Orthorhombic Ba2ScBiNb2O9 from first principles

This crystal was modelled from Ba2ScBiTi2O9 (Cmmm) by replacing Ti by Pb, then replacing Pb by Nb.

r2SCAN: meta-GGA DFT (VASP), gave the structure
PBEsol: plane-wave DFT (VASP), relaxed for itself
MACE-MPA-0: machine-learned potential, relaxed for itself

Computing times, on virtual CPUs of a shared Intel Xeon server
Method | k-points | One run
r2SCAN (VASP) | 6×6×8 | 5.7 min on 16 CPUs
PBEsol (VASP) | 6×6×8 | 3.3 min on 12 CPUs
revTPSS (VASP) | 6×6×8 | 7.2 min on 8 CPUs
HSE06 (VASP) | 3×3×5 | 57 min on 16 CPUs
MACE-MPA-0 | n/a | under 1 s on 1 CPU
One run is the wall time to compute the 15-atom cell from scratch, at fixed geometry with those k-points, plus any analysis of its bands, orbitals and charges, which differs between methods.

A machine-learned potential finds that this structure, once disturbed, distorts and gains at least 51 meV per atom. Optical values are for the mean permittivity over polarisations, from direct transitions, broadened by 0.1 eV or more, and lack excitons, local fields and phonons. They have a k-mesh of their own (8×8×12), which can leave them a few per cent off. Free electrons have Gaussian fillings of 0.2 eV here, and an assumed damping of 0.1 eV. In tests on transparent crystals, the index at 589 nm was typically 11% too high in PBEsol and 6% too high in r2SCAN. In tests on known metals, the reflectance of orange or red light was typically 5 points off, but up to 30 in coloured ones such as copper and gold. In tests on known crystals, the index and extinction at 193 nm were typically 0.1 off, and at times 0.6. The density of states is a broadened average over interpolated bands, and can be 20% or more from the value at the Fermi level itself.

Orthorhombic, Cmmm (No. 65), with a = 5.748 Å, b = 17.697 Å, c = 4.098 Å
O 2b (0, 1/2, 0), 4f (1/4, 1/4, 1/2), 4i (0, 0.1664, 0), 8q (0.245, 0.0902, 1/2)
Sc 2c (0, 1/2, 1/2)
Nb 4j (0, 0.1665, 1/2)
Ba 4i (0, 0.3366, 0)
Bi 2a (0, 0, 0)

At 0 K, MACE-MPA-0 finds it unstable, with imaginary vibration at the zone centre (down to 154i cm⁻¹).

Property | Method and value
Formation energy (eV/atom) | r2SCAN gives −2.877, PBEsol gives −2.737, MACE-MPA-0 gives −2.705
Volume per atom (Å³) | r2SCAN gives 13.89, PBEsol gives 13.55, MACE-MPA-0 gives 14.35
Reflectance at 589 nm (%) | r2SCAN gives 3.9, PBEsol gives 5.9
Refractive index at 589 nm | r2SCAN gives 1.45, PBEsol gives 1.63
Extinction coefficient at 193 nm | r2SCAN gives 1.26, PBEsol gives 1.28
Density of states within 0.4 eV of E_F (states/eV per atom) | r2SCAN gives 0.37, PBEsol gives 0.38

It has no band gap in r2SCAN, and the states at the Fermi level are mainly Nb d and Bi p.